Relaxed structures: PbMg5Se4Te2

In PbMg5Se4Te2, every Pb atom was replaced by Zn, Sn or Hg. Each began in the structure of PbMg5Se4Te2, and the atoms and the lattice relaxed within its symmetry.

PbMg5Se4Te2 (P3m1), unstable to distortion according to a learned potential, relaxed in HSE06 (VASP):
{"group": "P3m1", "cell": {"a": 4.396, "c": 21.953}, "sites": [["Mg", "1b", "1/3", "2/3", 0.0131], ["Mg", "1b", "1/3", "2/3", 0.3096], ["Mg", "1c", "2/3", "1/3", 0.1616], ["Mg", "1c", "2/3", "1/3", 0.4845], ["Mg", "1c", "2/3", "1/3", 0.865], ["Pb", "1b", "1/3", "2/3", 0.6658], ["Se", "1b", "1/3", "2/3", 0.1311], ["Se", "1c", "2/3", "1/3", 0.2796], ["Se", "1c", "2/3", "1/3", 0.6031], ["Se", "1c", "2/3", "1/3", 0.9828], ["Te", "1b", "1/3", "2/3", 0.4385], ["Te", "1b", "1/3", "2/3", 0.817]]}

ZnMg5Se4Te2 (P3m1), relaxed in r2SCAN (VASP):
{"group": "P3m1", "cell": {"a": 4.287, "c": 21.039}, "sites": [["Mg", "1b", "1/3", "2/3", 0.0028], ["Mg", "1b", "1/3", "2/3", 0.3218], ["Mg", "1c", "2/3", "1/3", 0.1625], ["Mg", "1c", "2/3", "1/3", 0.508], ["Mg", "1c", "2/3", "1/3", 0.843], ["Se", "1b", "1/3", "2/3", 0.1249], ["Se", "1c", "2/3", "1/3", 0.2846], ["Se", "1c", "2/3", "1/3", 0.6307], ["Se", "1c", "2/3", "1/3", 0.9652], ["Te", "1b", "1/3", "2/3", 0.4545], ["Te", "1b", "1/3", "2/3", 0.7899], ["Zn", "1b", "1/3", "2/3", 0.6639]]}

SnMg5Se4Te2 (P3m1), unstable to distortion according to a learned potential, relaxed in r2SCAN (VASP):
{"group": "P3m1", "cell": {"a": 4.375, "c": 21.958}, "sites": [["Mg", "1b", "1/3", "2/3", 0.0128], ["Mg", "1b", "1/3", "2/3", 0.3102], ["Mg", "1c", "2/3", "1/3", 0.1618], ["Mg", "1c", "2/3", "1/3", 0.4857], ["Mg", "1c", "2/3", "1/3", 0.8642], ["Se", "1b", "1/3", "2/3", 0.1308], ["Se", "1c", "2/3", "1/3", 0.2798], ["Se", "1c", "2/3", "1/3", 0.6045], ["Se", "1c", "2/3", "1/3", 0.982], ["Sn", "1b", "1/3", "2/3", 0.6653], ["Te", "1b", "1/3", "2/3", 0.4392], ["Te", "1b", "1/3", "2/3", 0.8156]]}
